Crystal record: HfAl2Ga6 (P6/mmm)

HfAl2Ga6 was built from ScAl2B6 (P6/mmm) by replacing B by Ga, then replacing Sc by Hf.

Method
VASP relaxed the cell in r2SCAN, with PBE PAW potentials (Al, Ga_d, Hf_pv), a 500 eV cutoff, Gaussian smearing of 0.1 eV. A copy was also relaxed with PBEsol (VASP) and the machine-learned potential SevenNet-0.

Computing times, on virtual CPUs of a shared Intel Xeon server
Method | k-points | One run
r2SCAN (VASP) | 5×5×11 | not given
r2SCAN (GPAW) | 5×5×11 | 2.1 min on 4 CPUs
PBEsol (VASP) | 5×5×11 | not given
rSCAN (GPAW) | 5×5×11 | 3.3 min on 2 CPUs
r2SCAN-L (VASP) | 5×5×11 | not given
SevenNet-0 | n/a | under 1 s on 1 CPU
One run is the wall time to compute the 9-atom cell from scratch, at fixed geometry with those k-points, plus any analysis of its bands, orbitals and charges, which differs between methods.

A machine-learned potential finds that this structure, once disturbed, distorts and gains at least 41 meV per atom. The density of states is a broadened average over interpolated bands, and can be 20% or more from the value at the Fermi level itself. A review of the runs doubts the density of states, as the k-mesh, or the interpolation on it, may be too coarse.

Structure
The crystal is hexagonal (P6/mmm). Its primitive cell in fractional coordinates:
a, b, c = 7.849, 7.849, 2.862 Å; α, β, γ = 90°, 90°, 120°
Ga 0.3362 0 0.5
Ga 0.6638 0 0.5
Ga 0.3362 0.3362 0.5
Ga 0.6638 0.6638 0.5
Ga 0 0.3362 0.5
Ga 0 0.6638 0.5
Al 0.3333 0.6667 0
Al 0.6667 0.3333 0
Hf 0 0 0

Stability
At 0 K, SevenNet-0 finds it unstable, with imaginary vibration at the zone centre (down to 38i cm⁻¹).

Properties
Property | Method and value
Formation energy (eV/atom) | r2SCAN gives 0.006, PBEsol gives −0.065, SevenNet-0 gives −0.091
Volume per atom (Å³) | r2SCAN gives 16.97, PBEsol gives 16.93, SevenNet-0 gives 17.78
Density of states at E_F (states/eV per atom) | r2SCAN gives 0.39, PBEsol gives 0.43

It has no band gap in r2SCAN, and the states at the Fermi level are mainly Ga p and Hf d. With 7×7×15 k-points in place of 5×5×11, r2SCAN gives a density of states at E_F of 0.46 states/eV per atom.